Relaxed structures: Sc4PtCu2Al

In Sc4PtCu2Al, one Cu atom in 8 was replaced by Ni or Ag. All runs used one cell of 32 atoms, in which the atoms and the lattice relaxed.

Sc4PtCu2Al (R-3m), relaxed in HSE06:
{"group": "R-3m", "cell": {"a": 4.672, "c": 22.933}, "sites": [["Al", "3b", 0, 0, 0.5], ["Cu", "6c", 0, 0, 0.2416], ["Pt", "3a", 0, 0, 0], ["Sc", "6c", 0, 0, 0.1202], ["Sc", "6c", 0, 0, 0.3714]]}

Sc4PtCu2Al (R-3m), relaxed in HSEsol:
{"group": "R-3m", "cell": {"a": 4.626, "c": 22.722}, "sites": [["Al", "3b", 0, 0, 0.5], ["Cu", "6c", 0, 0, 0.2413], ["Pt", "3a", 0, 0, 0], ["Sc", "6c", 0, 0, 0.1202], ["Sc", "6c", 0, 0, 0.3715]]}

Ni substituting for Cu in Sc4PtCu2Al (R-3m), 1 in 8, relaxed in r2SCAN:
{"group": "R3m", "cell": {"a": 9.262, "c": 22.918}, "sites": [["Al", "3a", 0, 0, 0.499], ["Al", "9b", 0.1684, 0.3368, 0.8336], ["Cu", "3a", 0, 0, 0.236], ["Cu", "9b", 0.168, 0.336, 0.0951], ["Cu", "9b", 0.1681, 0.3362, 0.5737], ["Ni", "3a", 0, 0, 0.7596], ["Pt", "3a", 0, 0, 0.9982], ["Pt", "9b", 0.1673, 0.3346, 0.3337], ["Sc", "3a", 0, 0, 0.1183], ["Sc", "3a", 0, 0, 0.3718], ["Sc", "3a", 0, 0, 0.6287], ["Sc", "3a", 0, 0, 0.8771], ["Sc", "9b", 0.0002, 0.5001, 0.6282], ["Sc", "9b", 0.001, 0.5005, 0.3724], ["Sc", "9b", 0.1672, 0.3345, 0.2137], ["Sc", "9b", 0.1693, 0.3385, 0.4535]]}

Ni substituting for Cu in Sc4PtCu2Al (R-3m), 1 in 8, relaxed in PBEsol:
{"group": "R3m", "cell": {"a": 9.184, "c": 22.747}, "sites": [["Al", "3a", 0, 0, 0.5009], ["Al", "9b", 0.0027, 0.5014, 0.4998], ["Cu", "3a", 0, 0, 0.7631], ["Cu", "9b", 0.0021, 0.5011, 0.2387], ["Cu", "9b", 0.0022, 0.5011, 0.7597], ["Ni", "3a", 0, 0, 0.2398], ["Pt", "3a", 0, 0, 0.0014], ["Pt", "9b", 0.0009, 0.5004, 0.9999], ["Sc", "3a", 0, 0, 0.1228], ["Sc", "3a", 0, 0, 0.3715], ["Sc", "3a", 0, 0, 0.628], ["Sc", "3a", 0, 0, 0.8812], ["Sc", "9b", 0.001, 0.5005, 0.1199], ["Sc", "9b", 0.0049, 0.5024, 0.8797], ["Sc", "9b", 0.1668, 0.3337, 0.7054], ["Sc", "9b", 0.1674, 0.3347, 0.9608]]}

Ni substituting for Cu in Sc4PtCu2Al (R-3m), 1 in 8, relaxed in HSE06:
{"group": "R3m", "cell": {"a": 9.318, "c": 22.928}, "sites": [["Al", "3a", 0, 0, 0.4989], ["Al", "9b", 0.1683, 0.3365, 0.8336], ["Cu", "3a", 0, 0, 0.2383], ["Cu", "9b", 0.1679, 0.3359, 0.0926], ["Cu", "9b", 0.168, 0.3359, 0.5761], ["Ni", "3a", 0, 0, 0.7594], ["Pt", "3a", 0, 0, 0.9986], ["Pt", "9b", 0.1672, 0.3344, 0.3333], ["Sc", "3a", 0, 0, 0.1188], ["Sc", "3a", 0, 0, 0.3715], ["Sc", "3a", 0, 0, 0.6293], ["Sc", "3a", 0, 0, 0.877], ["Sc", "9b", 0.001, 0.5005, 0.6285], ["Sc", "9b", 0.0011, 0.5006, 0.3721], ["Sc", "9b", 0.1672, 0.3344, 0.2133], ["Sc", "9b", 0.1699, 0.3398, 0.4534]]}

Ni substituting for Cu in Sc4PtCu2Al (R-3m), 1 in 8, relaxed in HSEsol:
{"group": "R3m", "cell": {"a": 9.228, "c": 22.718}, "sites": [["Al", "3a", 0, 0, 0.5013], ["Al", "9b", 0.0043, 0.5021, 0.4996], ["Cu", "3a", 0, 0, 0.7627], ["Cu", "9b", 0.0032, 0.5016, 0.2401], ["Cu", "9b", 0.0036, 0.5018, 0.7574], ["Ni", "3a", 0, 0, 0.2419], ["Pt", "3a", 0, 0, 0.002], ["Pt", "9b", 0.0014, 0.5007, 0.9998], ["Sc", "3a", 0, 0, 0.1234], ["Sc", "3a", 0, 0, 0.3707], ["Sc", "3a", 0, 0, 0.6285], ["Sc", "3a", 0, 0, 0.8817], ["Sc", "9b", 0.0014, 0.5007, 0.1198], ["Sc", "9b", 0.0066, 0.5033, 0.8798], ["Sc", "9b", 0.1669, 0.3338, 0.7048], ["Sc", "9b", 0.1671, 0.3341, 0.9612]]}

Ag substituting for Cu in Sc4PtCu2Al (R-3m), 1 in 8, relaxed in r2SCAN:
{"group": "R3m", "cell": {"a": 9.315, "c": 22.982}, "sites": [["Ag", "3a", 0, 0, 0.2409], ["Al", "3a", 0, 0, 0.4985], ["Al", "9b", 0.1676, 0.3352, 0.8335], ["Cu", "3a", 0, 0, 0.7604], ["Cu", "9b", 0.1681, 0.3361, 0.0948], ["Cu", "9b", 0.1683, 0.3366, 0.5731], ["Pt", "3a", 0, 0, 0.9983], ["Pt", "9b", 0.1667, 0.3334, 0.3331], ["Sc", "3a", 0, 0, 0.1165], ["Sc", "3a", 0, 0, 0.373], ["Sc", "3a", 0, 0, 0.6282], ["Sc", "3a", 0, 0, 0.8787], ["Sc", "9b", 0.0019, 0.5009, 0.3718], ["Sc", "9b", 0.0041, 0.5021, 0.6292], ["Sc", "9b", 0.1674, 0.3348, 0.4533], ["Sc", "9b", 0.1708, 0.3416, 0.213]]}

Ag substituting for Cu in Sc4PtCu2Al (R-3m), 1 in 8, relaxed in PBEsol:
{"group": "R3m", "cell": {"a": 9.234, "c": 22.813}, "sites": [["Ag", "3a", 0, 0, 0.7591], ["Al", "3a", 0, 0, 0.5016], ["Al", "9b", 0.0023, 0.5011, 0.4998], ["Cu", "3a", 0, 0, 0.2398], ["Cu", "9b", 0.0029, 0.5014, 0.2387], ["Cu", "9b", 0.0036, 0.5018, 0.7601], ["Pt", "3a", 0, 0, 0.0018], ["Pt", "9b", 0, 0.5, 0.0002], ["Sc", "3a", 0, 0, 0.1216], ["Sc", "3a", 0, 0, 0.372], ["Sc", "3a", 0, 0, 0.6268], ["Sc", "3a", 0, 0, 0.8834], ["Sc", "9b", 0.0016, 0.5008, 0.8798], ["Sc", "9b", 0.0084, 0.5042, 0.1205], ["Sc", "9b", 0.1675, 0.335, 0.9612], ["Sc", "9b", 0.1687, 0.3373, 0.7044]]}

Ag substituting for Cu in Sc4PtCu2Al (R-3m), 1 in 8, relaxed in HSE06:
{"group": "R3m", "cell": {"a": 9.373, "c": 22.993}, "sites": [["Ag", "3a", 0, 0, 0.2428], ["Al", "3a", 0, 0, 0.4989], ["Al", "9b", 0.1673, 0.3345, 0.8334], ["Cu", "3a", 0, 0, 0.7589], ["Cu", "9b", 0.1679, 0.3357, 0.0921], ["Cu", "9b", 0.1679, 0.3359, 0.5754], ["Pt", "3a", 0, 0, 0.9987], ["Pt", "9b", 0.0001, 0.5, 0.9998], ["Sc", "3a", 0, 0, 0.1171], ["Sc", "3a", 0, 0, 0.3729], ["Sc", "3a", 0, 0, 0.6285], ["Sc", "3a", 0, 0, 0.8788], ["Sc", "9b", 0.0018, 0.5009, 0.3715], ["Sc", "9b", 0.004, 0.502, 0.6295], ["Sc", "9b", 0.1673, 0.3345, 0.4534], ["Sc", "9b", 0.1705, 0.341, 0.2128]]}

Ag substituting for Cu in Sc4PtCu2Al (R-3m), 1 in 8, relaxed in HSEsol:
{"group": "R3m", "cell": {"a": 9.281, "c": 22.782}, "sites": [["Ag", "3a", 0, 0, 0.7573], ["Al", "3a", 0, 0, 0.5012], ["Al", "9b", 0.0013, 0.5007, 0.5], ["Cu", "3a", 0, 0, 0.2407], ["Cu", "9b", 0.0025, 0.5012, 0.2408], ["Cu", "9b", 0.0027, 0.5013, 0.7582], ["Pt", "3a", 0, 0, 0.0013], ["Pt", "9b", 0.1668, 0.3336, 0.3337], ["Sc", "3a", 0, 0, 0.1212], ["Sc", "3a", 0, 0, 0.3715], ["Sc", "3a", 0, 0, 0.6271], ["Sc", "3a", 0, 0, 0.883], ["Sc", "9b", 0.0013, 0.5006, 0.88], ["Sc", "9b", 0.0079, 0.5039, 0.1206], ["Sc", "9b", 0.1676, 0.3352, 0.9618], ["Sc", "9b", 0.1687, 0.3374, 0.7039]]}
